Relaxed structures: Ca2Si2AsP2Br3

In Ca2Si2AsP2Br3, every Br atom was replaced by Cl or I. Each began in the structure of Ca2Si2AsP2Br3, and the atoms and the lattice relaxed within its symmetry.

Ca2Si2AsP2Cl3 (Cm), held on the lattice of Ca2Si2AsP2Br3, relaxed in PBEsol (VASP) (doubtful: the result may have an error that comes from the set-up or the analysis):
{"group": "Cm", "cell": {"a": 18.093, "b": 4.029, "c": 7.087, "beta": 96.22}, "sites": [["As", "2a", 0.2953, 0, 0.7979], ["Ca", "2a", 0.0848, 0.5, 0.8277], ["Ca", "2a", 0.416, 0, 0.1656], ["Cl", "2a", 0.0241, 0.5, 0.4583], ["Cl", "2a", 0.183, 0.5, 0.1825], ["Cl", "2a", 0.3636, 0.5, 0.4045], ["P", "2a", 0.1738, 0, 0.6616], ["P", "2a", 0.4694, 0.5, 0.9214], ["Si", "2a", 0.124, 0, 0.3491], ["Si", "2a", 0.366, 0.5, 0.7313]]}
